Relaxed structures: Al

Films of Al with (110) faces were cut to different thicknesses. Each has the bulk's composition, and bare surfaces. The in-plane lattice was held at the bulk's, and all atoms relaxed.

The (110) surface of Al (Fm-3m), 5.7 Å film, relaxed in PBEsol (VASP):
4
Lattice="4.0155 0 0 0 2.8394 0 0 0 17.258" pbc="T T F"
Al 2.008 1.42 6.539
Al 0 0 7.874
Al 2.008 1.42 9.384
Al 0 0 10.719

The (110) surface of Al (Fm-3m), 8.5 Å film, relaxed in PBEsol (VASP):
6
Lattice="4.0155 0 0 0 2.8394 0 0 0 20.0967" pbc="T T F"
Al 2.008 1.42 6.637
Al 0 0 7.896
Al 2.008 1.42 9.389
Al 0 0 10.708
Al 2.008 1.42 12.201
Al 0 0 13.46

The (110) surface of Al (Fm-3m), 11.4 Å film, relaxed in PBEsol (VASP):
8
Lattice="4.0155 0 0 0 2.8394 0 0 0 22.9354" pbc="T T F"
Al 2.008 1.42 6.535
Al 0 0 7.854
Al 2.008 1.42 9.338
Al 0 0 10.728
Al 2.008 1.42 12.207
Al 0 0 13.597
Al 2.008 1.42 15.082
Al 0 0 16.401

The (110) surface of Al (Fm-3m), 14.2 Å film, relaxed in PBEsol (VASP):
10
Lattice="4.0155 0 0 0 2.8394 0 0 0 25.7741" pbc="T T F"
Al 2.008 1.42 6.578
Al 0 0 7.899
Al 2.008 1.42 9.367
Al 0 0 10.748
Al 2.008 1.42 12.188
Al 0 0 13.586
Al 2.008 1.42 15.026
Al 0 0 16.407
Al 2.008 1.42 17.876
Al 0 0 19.196
